Relaxed structures: Sn2S3Se

In Sn2S3Se, every Sn atom was replaced by V, Ge or Hf. Each began in the structure of Sn2S3Se, and the atoms and the lattice relaxed within its symmetry.

V2S3Se (P3m1), held on the lattice of Sn2S3Se, spin-polarized, relaxed in PBE+D3(BJ) (VASP):
{"group": "P3m1", "cell": {"a": 3.709, "c": 23.488}, "sites": [["S", "1a", 0, 0, 0.051], ["S", "1a", 0, 0, 0.4976], ["S", "1a", 0, 0, 0.721], ["S", "1b", "1/3", "2/3", 0.378], ["S", "1b", "1/3", "2/3", 0.8236], ["S", "1c", "2/3", "1/3", 0.1535], ["Se", "1a", 0, 0, 0.2682], ["Se", "1c", "2/3", "1/3", 0.6072], ["V", "1b", "1/3", "2/3", 0.1006], ["V", "1b", "1/3", "2/3", 0.5438], ["V", "1c", "2/3", "1/3", 0.3315], ["V", "1c", "2/3", "1/3", 0.7741]]}
